Relaxed structures: AgTlTe

Biaxial strain was applied to AgTlTe in the (001) plane. Positive strain is tensile. The atoms and the rest of the lattice relaxed, so that the only stress is the imposed one.

AgTlTe (Pnma), relaxed in PBE (VASP):
{"group": "Pnma", "cell": {"a": 8.765, "b": 4.935, "c": 8.057}, "sites": [["Ag", "4c", 0.1688, 0.25, 0.5875], ["Te", "4c", 0.1873, 0.75, 0.4033], ["Tl", "4c", 0.0122, 0.75, 0.817]]}

AgTlTe (Pnma), -0.8% biaxial strain in the (001) plane, relaxed in PBE (VASP):
{"group": "Pnma", "cell": {"a": 8.692, "b": 4.894, "c": 8.153}, "sites": [["Ag", "4c", 0.1699, 0.25, 0.5895], ["Te", "4c", 0.1893, 0.75, 0.4043], ["Tl", "4c", 0.0105, 0.75, 0.8165]]}

AgTlTe (Pnma), +0.8% biaxial strain in the (001) plane, relaxed in PBE (VASP):
{"group": "Pnma", "cell": {"a": 8.833, "b": 4.973, "c": 7.97}, "sites": [["Ag", "4c", 0.1685, 0.25, 0.5859], ["Te", "4c", 0.1849, 0.75, 0.4025], ["Tl", "4c", 0.0138, 0.75, 0.8175]]}

AgTlTe (Pnma), +1.6% biaxial strain in the (001) plane, relaxed in PBE (VASP):
{"group": "Pnma", "cell": {"a": 8.903, "b": 5.013, "c": 7.876}, "sites": [["Ag", "4c", 0.1678, 0.25, 0.5838], ["Te", "4c", 0.1823, 0.75, 0.4013], ["Tl", "4c", 0.0156, 0.75, 0.8184]]}

AgTlTe (Pnma), +1.6% biaxial strain in the (001) plane, other dimensions held, relaxed in PBE (VASP):
{"group": "Pnma", "cell": {"a": 8.903, "b": 5.013, "c": 8.062}, "sites": [["Ag", "4c", 0.1702, 0.25, 0.5856], ["Te", "4c", 0.1864, 0.75, 0.4032], ["Tl", "4c", 0.0125, 0.75, 0.8134]]}
